Computed properties of W3SeO12 (R-3)

W3SeO12 was modelled from TeO3 (R-3c) by replacing Te by W, then replacing 25% of the W by Se in an ordered pattern.

The geometry is from r2SCAN (VASP, 520 eV cutoff) under symmetry constraints. Single-point runs followed with the hybrid HSE06 (VASP). Values from PBEsol (VASP) follow a separate relaxation.

Computing times, on virtual CPUs of a shared Intel Xeon server
Method | k-points | One run
r2SCAN (VASP) | 5×5×5 | 3 min on 2 CPUs
PBEsol (VASP) | 5×5×5 | 3.3 min on 1 CPU
DD-r2SCANH (VASP) | 3×3×3 | 9.6 min on 16 CPUs
HSE06 (VASP) | 3×3×3 | 9.4 min on 16 CPUs
One run is the wall time to compute the 16-atom cell from scratch, at fixed geometry with those k-points, plus any analysis of its bands, orbitals and charges, which differs between methods. One run of DD-r2SCANH (VASP) leaves out the run for its permittivity.

Spin-orbit coupling is left out of the properties listed below, though the crystal holds W.

The crystal is trigonal (R-3). Its primitive cell in POSCAR format:
W3SeO12
1.0
-2.5199 4.3646 0
2.5199 4.3646 0
-2.5199 1.4549 -8.6233
O Se W
12 1 3
Direct
0.3598 0.5338 0.3672
0.3394 0.0324 0.8797
0.6402 0.9662 0.1328
0.6606 0.4676 0.6203
0.1666 0.1064 0.3672
0.1526 0.6282 0.8797
0.8334 0.3936 0.1328
0.8474 0.8718 0.6203
0.7392 0.727 0.3672
0.7485 0.2191 0.8797
0.2608 0.773 0.1328
0.2515 0.2809 0.6203
0.5 0.75 0.25
0.5 0.25 0.75
0.9927 0.0036 0.0109
0.0073 0.4964 0.4891

W has 6 O at 1.90 to 1.91 Å; Se has 6 O at 1.78 Å.

At 0 K, the machine-learned potential SevenNet-l3i5 finds no imaginary vibration in a supercell of 64 atoms.

Property | Method and value
Band gap (eV) | r2SCAN gives 2.27, HSE06 gives 3.16, PBEsol gives 1.81
Formation energy (eV/atom) | r2SCAN gives −1.771, PBEsol gives −1.717
Volume per atom (Å³) | r2SCAN gives 11.85, PBEsol gives 12.03
Harmonic-mean hole mass (m_e) | PBEsol gives 3.78

In r2SCAN the gap is indirect; the valence edge is mainly O p; the conduction edge is mainly W d. mBJ in the program VASP has no result, as it failed a test of convergence.